Relaxed structures: Ag2TeI4

In Ag2TeI4, one Te atom in 4 was replaced by P, S or As. All runs used one cell of 28 atoms, in which the atoms and the lattice relaxed.

Ag2TeI4 (I4/m), relaxed in HSE06 (VASP):
{"group": "I4/m", "cell": {"a": 8.286, "c": 7.877}, "sites": [["Ag", "4d", 0, 0.5, 0.25], ["I", "8h", 0.1724, 0.3141, 0], ["Te", "2a", 0, 0, 0]]}

P substituting for Te in Ag2TeI4 (I4/m), 1 in 4, spin-polarized, relaxed in HSE06 (VASP):
{"group": "I4/m", "cell": {"a": 11.657, "c": 15.735}, "sites": [["Ag", "16i", 0.2465, 0.2468, 0.1236], ["I", "8h", 0.0653, 0.7711, 0], ["I", "8h", 0.0717, 0.7555, 0.5], ["I", "16i", 0.0713, 0.2558, 0.2524], ["P", "2a", 0, 0, 0], ["Te", "2b", 0, 0, 0.5], ["Te", "4d", 0, 0.5, 0.25]]}

P substituting for Te in Ag2TeI4 (I4/m), 1 in 4, spin-polarized, relaxed in PBEsol (VASP):
{"group": "I4/m", "cell": {"a": 11.276, "c": 15.143}, "sites": [["Ag", "16i", 0.2465, 0.2469, 0.1231], ["I", "8h", 0.0609, 0.7623, 0], ["I", "8h", 0.0669, 0.7449, 0.5], ["I", "16i", 0.0681, 0.2458, 0.2529], ["P", "2a", 0, 0, 0], ["Te", "2b", 0, 0, 0.5], ["Te", "4d", 0, 0.5, 0.25]]}

P substituting for Te in Ag2TeI4 (I4/m), 1 in 4, spin-polarized, relaxed in r2SCAN (VASP):
{"group": "I4/m", "cell": {"a": 11.55, "c": 15.524}, "sites": [["Ag", "16i", 0.2471, 0.2475, 0.1233], ["I", "8h", 0.0631, 0.7655, 0], ["I", "8h", 0.0679, 0.7493, 0.5], ["I", "16i", 0.0689, 0.2502, 0.2523], ["P", "2a", 0, 0, 0], ["Te", "2b", 0, 0, 0.5], ["Te", "4d", 0, 0.5, 0.25]]}

S substituting for Te in Ag2TeI4 (I4/m), 1 in 4, relaxed in HSE06 (VASP):
{"group": "I4/m", "cell": {"a": 11.592, "c": 15.79}, "sites": [["Ag", "16i", 0.2451, 0.7545, 0.1241], ["I", "8h", 0.065, 0.7759, 0], ["I", "8h", 0.0726, 0.7542, 0.5], ["I", "16i", 0.0704, 0.2541, 0.253], ["S", "2a", 0, 0, 0], ["Te", "2b", 0, 0, 0.5], ["Te", "4d", 0, 0.5, 0.25]]}

S substituting for Te in Ag2TeI4 (I4/m), 1 in 4, relaxed in PBEsol (VASP):
{"group": "I4/m", "cell": {"a": 11.208, "c": 15.206}, "sites": [["Ag", "16i", 0.2463, 0.2464, 0.1234], ["I", "8h", 0.0618, 0.7659, 0], ["I", "8h", 0.0663, 0.743, 0.5], ["I", "16i", 0.0675, 0.2441, 0.2531], ["S", "2a", 0, 0, 0], ["Te", "2b", 0, 0, 0.5], ["Te", "4d", 0, 0.5, 0.25]]}

S substituting for Te in Ag2TeI4 (I4/m), 1 in 4, relaxed in r2SCAN (VASP):
{"group": "I4/m", "cell": {"a": 11.486, "c": 15.569}, "sites": [["Ag", "16i", 0.2463, 0.7533, 0.1237], ["I", "8h", 0.0634, 0.7697, 0], ["I", "8h", 0.0676, 0.7477, 0.5], ["I", "16i", 0.0682, 0.2486, 0.2526], ["S", "2a", 0, 0, 0], ["Te", "2b", 0, 0, 0.5], ["Te", "4d", 0, 0.5, 0.25]]}

As substituting for Te in Ag2TeI4 (I4/m), 1 in 4, spin-polarized, relaxed in HSE06 (VASP):
{"group": "I4/m", "cell": {"a": 11.694, "c": 15.73}, "sites": [["Ag", "16i", 0.2478, 0.248, 0.1238], ["As", "2a", 0, 0, 0], ["I", "8h", 0.067, 0.7648, 0], ["I", "8h", 0.0713, 0.7562, 0.5], ["I", "16i", 0.0715, 0.2566, 0.2516], ["Te", "2b", 0, 0, 0.5], ["Te", "4d", 0, 0.5, 0.25]]}

As substituting for Te in Ag2TeI4 (I4/m), 1 in 4, spin-polarized, relaxed in PBEsol (VASP):
{"group": "I4/m", "cell": {"a": 11.303, "c": 15.142}, "sites": [["Ag", "16i", 0.2472, 0.2476, 0.1234], ["As", "2a", 0, 0, 0], ["I", "8h", 0.0622, 0.7555, 0], ["I", "8h", 0.0672, 0.7457, 0.5], ["I", "16i", 0.0681, 0.2463, 0.2522], ["Te", "2b", 0, 0, 0.5], ["Te", "4d", 0, 0.5, 0.25]]}

As substituting for Te in Ag2TeI4 (I4/m), 1 in 4, spin-polarized, relaxed in r2SCAN (VASP):
{"group": "I4/m", "cell": {"a": 11.578, "c": 15.518}, "sites": [["Ag", "16i", 0.2478, 0.2483, 0.1236], ["As", "2a", 0, 0, 0], ["I", "8h", 0.0642, 0.7595, 0], ["I", "8h", 0.0679, 0.7501, 0.5], ["I", "16i", 0.0689, 0.2507, 0.2517], ["Te", "2b", 0, 0, 0.5], ["Te", "4d", 0, 0.5, 0.25]]}
